Relaxed structures: GaP

Superlattices of GaP and AlP were built with (001) interfaces. Each has n planes of Ga and then n of Al, and n was varied. Each stands free: its atoms and lattice relaxed, so the two kinds of layer share one in-plane lattice. The two pure crystals are given unstrained, in the same structure.

AlGaP2 (P-4m2), 1 + 1 superlattice, relaxed in PBE (Quantum ESPRESSO):
{"group": "P-4m2", "cell": {"a": 3.898, "c": 5.503}, "sites": [["Al", "1a", 0, 0, 0], ["Ga", "1c", 0.5, 0.5, 0.5], ["P", "2g", 0, 0.5, 0.2486]]}

AlGaP2 (P-4m2), 2 + 2 superlattice, relaxed in PBE (Quantum ESPRESSO):
{"group": "P-4m2", "cell": {"a": 3.899, "c": 11.0}, "sites": [["Al", "2g", 0, 0.5, 0.3751], ["Ga", "2g", 0, 0.5, 0.8748], ["P", "1a", 0, 0, 0], ["P", "1d", 0, 0, 0.5], ["P", "2f", 0.5, 0.5, 0.2508]]}

AlGaP2 (P-4m2), 3 + 3 superlattice, relaxed in PBE (Quantum ESPRESSO):
{"group": "P-4m2", "cell": {"a": 3.898, "c": 16.502}, "sites": [["Al", "1c", 0.5, 0.5, 0.5], ["Al", "2e", 0, 0, 0.3335], ["Ga", "1a", 0, 0, 0], ["Ga", "2f", 0.5, 0.5, 0.1668], ["P", "2g", 0, 0.5, 0.0834], ["P", "2g", 0, 0.5, 0.4167], ["P", "2g", 0, 0.5, 0.7494]]}

AlGaP2 (P-4m2), 4 + 4 superlattice, relaxed in PBE (Quantum ESPRESSO):
{"group": "P-4m2", "cell": {"a": 3.898, "c": 22.004}, "sites": [["Al", "2g", 0, 0.5, 0.3126], ["Al", "2g", 0, 0.5, 0.5625], ["Ga", "2g", 0, 0.5, 0.0625], ["Ga", "2g", 0, 0.5, 0.8124], ["P", "1b", 0.5, 0.5, 0], ["P", "1c", 0.5, 0.5, 0.5], ["P", "2e", 0, 0, 0.1251], ["P", "2e", 0, 0, 0.3751], ["P", "2f", 0.5, 0.5, 0.2505]]}
